Relaxed structures: HfSiC2

Biaxial strain was applied to HfSiC2 in the (0001) plane. Positive strain is tensile. Indices refer to the conventional cell of the ordered crystal (P3m1). The atoms and the rest of the lattice relaxed, so that the only stress is the imposed one.

HfSiC2 (P3m1), relaxed in revPBE (GPAW):
{"group": "P3m1", "cell": {"a": 3.401, "c": 5.419}, "sites": [["C", "1b", "1/3", "2/3", 0.8497], ["C", "1c", "2/3", "1/3", 0.4063], ["Hf", "1c", "2/3", "1/3", 0.9897], ["Si", "1b", "1/3", "2/3", 0.5043]]}

HfSiC2 (P3m1), relaxed in optB88-vdW (CP2K):
{"group": "P3m1", "cell": {"a": 3.369, "c": 5.381}, "sites": [["C", "1b", "1/3", "2/3", 0.85], ["C", "1c", "2/3", "1/3", 0.4054], ["Hf", "1c", "2/3", "1/3", 0.9901], ["Si", "1b", "1/3", "2/3", 0.5045]]}

HfSiC2 (P3m1), -1.6% biaxial strain in the (0001) plane, relaxed in PBEsol (Quantum ESPRESSO):
{"group": "P3m1", "cell": {"a": 3.311, "c": 5.41}, "sites": [["C", "1b", "1/3", "2/3", 0.846], ["C", "1c", "2/3", "1/3", 0.407], ["Hf", "1c", "2/3", "1/3", 0.9937], ["Si", "1b", "1/3", "2/3", 0.5033]]}

HfSiC2 (P3m1), -1.6% biaxial strain in the (0001) plane, relaxed in revPBE (GPAW):
{"group": "P3m1", "cell": {"a": 3.346, "c": 5.499}, "sites": [["C", "1b", "1/3", "2/3", 0.8457], ["C", "1c", "2/3", "1/3", 0.4055], ["Hf", "1c", "2/3", "1/3", 0.9944], ["Si", "1b", "1/3", "2/3", 0.5044]]}

HfSiC2 (P3m1), -1.6% biaxial strain in the (0001) plane, relaxed in optB88-vdW (CP2K):
{"group": "P3m1", "cell": {"a": 3.315, "c": 5.457}, "sites": [["C", "1b", "1/3", "2/3", 0.8462], ["C", "1c", "2/3", "1/3", 0.4049], ["Hf", "1c", "2/3", "1/3", 0.9944], ["Si", "1b", "1/3", "2/3", 0.5046]]}

HfSiC2 (P3m1), -0.8% biaxial strain in the (0001) plane, relaxed in PBEsol (Quantum ESPRESSO):
{"group": "P3m1", "cell": {"a": 3.338, "c": 5.366}, "sites": [["C", "1b", "1/3", "2/3", 0.8481], ["C", "1c", "2/3", "1/3", 0.4076], ["Hf", "1c", "2/3", "1/3", 0.9912], ["Si", "1b", "1/3", "2/3", 0.5031]]}

HfSiC2 (P3m1), -0.8% biaxial strain in the (0001) plane, relaxed in revPBE (GPAW):
{"group": "P3m1", "cell": {"a": 3.373, "c": 5.46}, "sites": [["C", "1b", "1/3", "2/3", 0.8476], ["C", "1c", "2/3", "1/3", 0.4058], ["Hf", "1c", "2/3", "1/3", 0.9921], ["Si", "1b", "1/3", "2/3", 0.5044]]}

HfSiC2 (P3m1), -0.8% biaxial strain in the (0001) plane, relaxed in optB88-vdW (CP2K):
{"group": "P3m1", "cell": {"a": 3.342, "c": 5.419}, "sites": [["C", "1b", "1/3", "2/3", 0.8481], ["C", "1c", "2/3", "1/3", 0.4052], ["Hf", "1c", "2/3", "1/3", 0.9921], ["Si", "1b", "1/3", "2/3", 0.5046]]}

HfSiC2 (P3m1), +0.8% biaxial strain in the (0001) plane, relaxed in PBEsol (Quantum ESPRESSO):
{"group": "P3m1", "cell": {"a": 3.392, "c": 5.271}, "sites": [["C", "1b", "1/3", "2/3", 0.8527], ["C", "1c", "2/3", "1/3", 0.4092], ["Hf", "1c", "2/3", "1/3", 0.9857], ["Si", "1b", "1/3", "2/3", 0.5024]]}

HfSiC2 (P3m1), +0.8% biaxial strain in the (0001) plane, relaxed in revPBE (GPAW):
{"group": "P3m1", "cell": {"a": 3.428, "c": 5.377}, "sites": [["C", "1b", "1/3", "2/3", 0.8518], ["C", "1c", "2/3", "1/3", 0.4068], ["Hf", "1c", "2/3", "1/3", 0.9872], ["Si", "1b", "1/3", "2/3", 0.5042]]}

HfSiC2 (P3m1), +0.8% biaxial strain in the (0001) plane, relaxed in optB88-vdW (CP2K):
{"group": "P3m1", "cell": {"a": 3.396, "c": 5.342}, "sites": [["C", "1b", "1/3", "2/3", 0.852], ["C", "1c", "2/3", "1/3", 0.4058], ["Hf", "1c", "2/3", "1/3", 0.9879], ["Si", "1b", "1/3", "2/3", 0.5043]]}

HfSiC2 (P3m1), +1.6% biaxial strain in the (0001) plane, relaxed in PBEsol (Quantum ESPRESSO):
{"group": "P3m1", "cell": {"a": 3.419, "c": 5.22}, "sites": [["C", "1b", "1/3", "2/3", 0.8553], ["C", "1c", "2/3", "1/3", 0.4102], ["Hf", "1c", "2/3", "1/3", 0.9825], ["Si", "1b", "1/3", "2/3", 0.5019]]}

HfSiC2 (P3m1), +1.6% biaxial strain in the (0001) plane, relaxed in revPBE (GPAW):
{"group": "P3m1", "cell": {"a": 3.455, "c": 5.332}, "sites": [["C", "1b", "1/3", "2/3", 0.8541], ["C", "1c", "2/3", "1/3", 0.4074], ["Hf", "1c", "2/3", "1/3", 0.9845], ["Si", "1b", "1/3", "2/3", 0.504]]}

HfSiC2 (P3m1), +1.6% biaxial strain in the (0001) plane, relaxed in optB88-vdW (CP2K):
{"group": "P3m1", "cell": {"a": 3.423, "c": 5.294}, "sites": [["C", "1b", "1/3", "2/3", 0.8546], ["C", "1c", "2/3", "1/3", 0.4067], ["Hf", "1c", "2/3", "1/3", 0.9845], ["Si", "1b", "1/3", "2/3", 0.5043]]}

HfSiC2 (P3m1), +1.6% biaxial strain in the (0001) plane, other dimensions held, relaxed in PBEsol (Quantum ESPRESSO):
{"group": "P3m1", "cell": {"a": 3.419, "c": 5.319}, "sites": [["C", "1b", "1/3", "2/3", 0.8531], ["C", "1c", "2/3", "1/3", 0.408], ["Hf", "1c", "2/3", "1/3", 0.9852], ["Si", "1b", "1/3", "2/3", 0.5037]]}

HfSiC2 (P3m1), +1.6% biaxial strain in the (0001) plane, other dimensions held, relaxed in revPBE (GPAW):
{"group": "P3m1", "cell": {"a": 3.455, "c": 5.419}, "sites": [["C", "1b", "1/3", "2/3", 0.8523], ["C", "1c", "2/3", "1/3", 0.4057], ["Hf", "1c", "2/3", "1/3", 0.9866], ["Si", "1b", "1/3", "2/3", 0.5054]]}

HfSiC2 (P3m1), +1.6% biaxial strain in the (0001) plane, other dimensions held, relaxed in optB88-vdW (CP2K):
{"group": "P3m1", "cell": {"a": 3.423, "c": 5.381}, "sites": [["C", "1b", "1/3", "2/3", 0.8527], ["C", "1c", "2/3", "1/3", 0.4049], ["Hf", "1c", "2/3", "1/3", 0.987], ["Si", "1b", "1/3", "2/3", 0.5054]]}
